Pb2SbAsTe5 (P3m1)

Pb2SbAsTe5 was built from Ge2SbAsTe5 (P3m1; itself made from Ge2As2Te5 by substitution) by replacing Ge by Pb.

Method
VASP relaxed the cell in rev-vdW-DF2, with PBE PAW potentials (As, Sb, Te, Pb_d), a 500 eV cutoff, Gaussian smearing of 0.1 eV. That geometry also served for the hybrid HSE06 (VASP) and LAK (VASP).

Computing times, on virtual CPUs of a shared server
Method | k-points | One run
rev-vdW-DF2 (VASP) | 9×9×2 | 2.5 min on 8 CPUs
LAK (VASP) | 9×9×2 | 8.3 min on 2 CPUs
HSE06 (VASP) | 5×5×1 | 3.1 min on 4 CPUs
One run is the wall time to compute the 9-atom cell from scratch, at fixed geometry with those k-points, plus any analysis of its bands, orbitals and charges, which differs between methods.

Spin-orbit coupling is left out of the properties listed below, though the crystal holds Pb and Te.

Structure
Trigonal, P3m1 (No. 156), with a = 4.369 Å, c = 17.447 Å
Pb 1b (1/3, 2/3, 0.3895), 1c (2/3, 1/3, 0.6199)
As 1a (0, 0, 0.8346)
Sb 1a (0, 0, 0.1617)
Te 1c (2/3, 1/3, 0.2738), 1b (1/3, 2/3, 0.0655), 1c (2/3, 1/3, 0.9171), 1a (0, 0, 0.5037), 1b (1/3, 2/3, 0.7342)

Sb has 6 Te at 3.03 to 3.19 Å.

Properties
Property | Method and value
Band gap (eV) | rev-vdW-DF2 gives 0.25, HSE06 gives 0.49, LAK gives 0.43
Formation energy (eV/atom) | rev-vdW-DF2 gives −0.190
Volume per atom (Å³) | rev-vdW-DF2 gives 32.05

The rev-vdW-DF2 gap is so narrow that the bands may be crossed or inverted.